Relaxed structures: In2Ga4P5Sb

One point defect at a time was put into In2Ga4P5Sb: Ga vacancy (site 2 of 4); Ga vacancy (site 4 of 4); In vacancy (next to 4 P). The perfect cell has 36 atoms. Its lattice was held, and the atoms relaxed.

In2Ga4P5Sb (Cm), relaxed in PBEsol:
{"group": "Cm", "cell": {"a": 13.304, "b": 4.022, "c": 11.414, "beta": 115.15}, "sites": [["Ga", "2a", 0.0006, 0, 0.0202], ["Ga", "2a", 0.3264, 0, 0.6497], ["Ga", "2a", 0.3331, 0, 0.1712], ["Ga", "2a", 0.4955, 0.5, 0.4958], ["In", "2a", 0.1645, 0.5, 0.3348], ["In", "2a", 0.1812, 0.5, 0.83], ["P", "2a", 0.1661, 0, 0.6868], ["P", "2a", 0.1691, 0, 0.2046], ["P", "2a", 0.3392, 0.5, 0.5444], ["P", "2a", 0.3408, 0.5, 0.059], ["P", "2a", 0.4902, 0, 0.3768], ["Sb", "2a", 0.4932, 0, 0.8768]]}

A neutral Ga vacancy (site 2 of 4) in In2Ga4P5Sb (Cm), 36-atom cell, relaxed in PBEsol:
35
Lattice="-6.6518 -6.0325 0.004 -6.6518 6.0325 0.004 4.8438 0 -10.335" pbc="T T T"
Sb -2.34 -4.022 -9.019
Sb -2.325 0 -9.041
Sb -2.34 4.022 -9.019
In -5.084 0 -8.571
In 1.553 -1.961 -8.509
In 1.553 1.961 -8.509
P -5.545 -1.999 -7.074
P -5.545 1.999 -7.074
P 1.197 0 -6.963
Ga -1.117 0 -6.679
Ga -7.877 -1.937 -6.622
Ga -7.877 1.937 -6.622
P -1.878 -2.011 -5.628
P -8.777 0 -5.559
P -1.878 2.011 -5.628
Ga -4.203 -2.024 -5.067
Ga -4.203 2.024 -5.067
P -4.625 -4.078 -3.989
P -4.625 4.078 -3.989
P -4.708 0 -3.883
In -7.112 -4.015 -3.5
In -7.252 0 -3.539
In -7.112 4.015 -3.5
P -1.245 0 -2.158
P -7.909 -2.007 -2.122
P -7.909 2.007 -2.122
Ga -3.626 -4.011 -1.848
Ga -3.596 0 -1.778
Ga -3.626 4.011 -1.848
P -4.222 -2.011 -0.598
P -10.892 0 -0.633
P -4.222 2.011 -0.598
Ga 0.094 0 -0.258
Ga -6.53 -2.018 -0.25
Ga -6.53 2.018 -0.25

A neutral Ga vacancy (site 4 of 4) in In2Ga4P5Sb (Cm), 36-atom cell, spin-polarized, relaxed in PBEsol:
35
Lattice="-6.6518 -6.0325 0.004 -6.6518 6.0325 0.004 4.8438 0 -10.335" pbc="T T T"
Sb -2.314 -4.091 -9.052
Sb -2.315 0 -9.074
Sb -2.314 4.091 -9.052
In 1.566 -2.024 -8.635
In 1.566 2.024 -8.635
In -5.059 0 -8.549
P -5.52 -2.017 -7.078
P 1.12 0 -7.13
P -5.52 2.017 -7.078
Ga -7.828 -2.019 -6.672
Ga -1.197 0 -6.703
Ga -7.828 2.019 -6.672
P -1.885 -2.006 -5.601
P -8.526 0 -5.608
P -1.885 2.006 -5.601
Ga -4.208 -1.969 -5.056
Ga -10.86 0 -5.116
Ga -4.208 1.969 -5.056
P -4.709 -4.031 -3.883
P -4.709 4.031 -3.883
P -4.621 0 -3.767
In -7.121 0 -3.459
In -0.591 -1.909 -3.391
In -0.591 1.909 -3.391
P -7.907 -2.017 -2.128
P -7.907 2.017 -2.128
P -1.56 0 -2.032
Ga -3.609 -4.012 -1.75
Ga -3.609 4.012 -1.75
P -4.199 -1.992 -0.681
P -4.199 1.992 -0.681
P -10.875 0 -0.593
Ga 0.101 0 -0.419
Ga -6.475 -2.03 -0.285
Ga -6.475 2.03 -0.285

A neutral In vacancy (next to 4 P) in In2Ga4P5Sb (Cm), 36-atom cell, spin-polarized, relaxed in PBEsol:
35
Lattice="-6.6518 -6.0325 0.004 -6.6518 6.0325 0.004 4.8438 0 -10.335" pbc="T T T"
Sb -2.326 -3.985 -9.044
Sb -2.29 0 -9.046
Sb -2.326 3.985 -9.044
In 1.574 -2.024 -8.574
In -5.046 0 -8.559
In 1.574 2.024 -8.574
P -5.531 -2.008 -7.069
P 1.13 0 -7.096
P -5.531 2.008 -7.069
Ga -1.179 0 -6.658
Ga -7.84 -1.986 -6.616
Ga -7.84 1.986 -6.616
P -1.888 -2.009 -5.592
P -1.888 2.009 -5.592
P -8.506 0 -5.507
Ga -10.828 0 -5.09
Ga -4.216 -1.941 -5.043
Ga -4.216 1.941 -5.043
P -4.701 -4.01 -3.877
P -4.701 4.01 -3.877
P -4.884 0 -3.839
In -7.221 -3.917 -3.399
In -7.221 3.917 -3.399
P -7.877 -1.728 -2.282
P -7.877 1.728 -2.282
P -1.249 0 -2.12
Ga -10.181 -1.993 -1.782
Ga -3.621 0 -1.847
Ga -10.181 1.993 -1.782
P -4.225 -2.014 -0.628
P -10.886 0 -0.595
P -4.225 2.014 -0.628
Ga -6.569 -1.967 -0.384
Ga -6.569 1.967 -0.384
Ga 0.104 0 -0.229
